Relaxed structures: InGaAlP3

Films of InGaAlP3 with (010) faces were cut to different thicknesses. Each has the bulk's composition, and bare surfaces. Indices refer to the conventional cell of the ordered crystal (Imm2). On the tetragonal axes of the simpler crystal in which Al and Ga aren't told apart, (010) is of the type {100}. The in-plane lattice was held at the bulk's, and all atoms relaxed.

The (010) surface of InGaAlP3 (Imm2), 4.0 Å film, relaxed in PBEsol (VASP):
12
Lattice="3.9462 0 0 0 16.8229 0 0 0 14.9773" pbc="T T F"
P 0 12.472 5.931
P 0 1.88 6.219
P 0 7.34 6.819
In 1.973 13.674 6.822
Al 1.973 2.589 7.281
Ga 0 16.719 7.343
Ga 1.973 8.307 7.634
Al 0 11 7.697
In 0 5.263 8.156
P 1.973 15.752 8.158
P 1.973 10.292 8.758
P 1.973 4.06 9.046

The (010) surface of InGaAlP3 (Imm2), 5.9 Å film, relaxed in PBEsol (VASP):
18
Lattice="3.9462 0 0 0 16.8229 0 0 0 16.9546" pbc="T T F"
P 0 7.162 6.227
P 0 1.408 6.338
P 0 12.412 6.307
In 1.973 13.811 6.824
Al 1.973 2.541 6.885
Ga 1.973 8.269 6.862
Ga 0 0.304 8.477
P 1.973 4.277 8.477
In 0 5.883 8.477
P 1.973 9.991 8.477
Al 0 11.373 8.477
P 1.973 15.754 8.477
Al 1.973 2.541 10.07
Ga 1.973 8.269 10.092
In 1.973 13.811 10.131
P 0 1.408 10.616
P 0 12.412 10.647
P 0 7.162 10.728

The (010) surface of InGaAlP3 (Imm2), 7.9 Å film, relaxed in PBEsol (VASP):
24
Lattice="3.9462 0 0 0 16.8229 0 0 0 18.9319" pbc="T T F"
P 0 7.205 6.23
P 0 1.441 6.32
P 0 12.35 6.278
In 1.973 13.692 6.937
Al 1.973 2.498 7.008
Ga 1.973 8.246 6.982
Ga 0 0.191 8.325
In 0 5.794 8.349
Al 0 11.272 8.375
P 1.973 15.681 8.448
P 1.973 4.227 8.57
P 1.973 9.929 8.591
P 0 1.518 10.341
P 0 12.639 10.362
P 0 7.269 10.484
Al 1.973 2.861 10.557
Ga 1.973 8.602 10.606
In 1.973 14.206 10.583
Al 0 10.91 11.924
In 0 5.281 11.995
Ga 0 16.657 11.95
P 1.973 9.852 12.612
P 1.973 3.939 12.654
P 1.973 15.616 12.702
